InAsS (P21/m)

The starting structure is a calculated one from the Alexandria database (agm001033212).

Our DFT code relaxed the cell in r2SCAN, with our DFT code's soft PAW datasets, plane waves to 500 eV, Gaussian smearing of 0.02 eV. A copy was also relaxed with the hybrid HSE06 (VASP) and PBEsol (VASP).

Computing times, on virtual CPUs of a shared AMD EPYC server
Method | k-points | One run
r2SCAN (our DFT code) | 6×6×3 | 29 s on 1 CPU
r2SCAN (VASP) | 6×6×3 | not given
PBEsol (VASP) | 6×6×3 | not given
r2SCAN+SOC (our DFT code) | 6×6×3 | 62 s on 1 CPU
HSE06 (VASP) | 4×4×2 | not given
One run is the wall time to compute the 6-atom cell from scratch, at fixed geometry with those k-points, plus any analysis of its bands, orbitals and charges, which differs between methods. Semilocal runs correct the energies, forces and stresses of HSE06 (VASP) for a coarse k-mesh, and a single run's time leaves them out.

The formation energy's elemental references include the S8 molecule.

Formation energy (eV/atom): r2SCAN gives −0.460, HSE06 gives −0.370, PBEsol gives −0.344
Volume per atom (Å³): r2SCAN gives 22.11, HSE06 gives 22.89, PBEsol gives 21.33
Bulk modulus (GPa): PBEsol gives 61
Shear modulus (GPa): PBEsol gives 32

It has no band gap in r2SCAN. It has none in HSE06 either. BEEF-vdW in the program VASP disagrees on the bulk modulus, giving 27 GPa. LAK in the program VASP has no result, as its relaxation didn't settle in 14 steps. The machine-learned potential PET-MAD-S 1.6 has no result, as it relaxes the parent to another structure.

At 0 K, r2SCAN finds it unstable, with imaginary vibration at the zone centre (down to 31i cm⁻¹), though PBEsol finds no imaginary vibration at the zone centre.

The crystal is monoclinic (P21/m). Its primitive cell in JSON:
{"lattice_angstrom": [[4.0259, 0.0, -0.0498], [0.0, 3.8821, 0.0], [-0.6032, 0.0, 8.4953]], "species": ["S", "S", "As", "As", "In", "In"], "fractional": [[0.2268, 0.75, 0.871], [0.7732, 0.25, 0.129], [0.3017, 0.75, 0.4841], [0.6983, 0.25, 0.5159], [0.2678, 0.75, 0.1707], [0.7322, 0.25, 0.8293]]}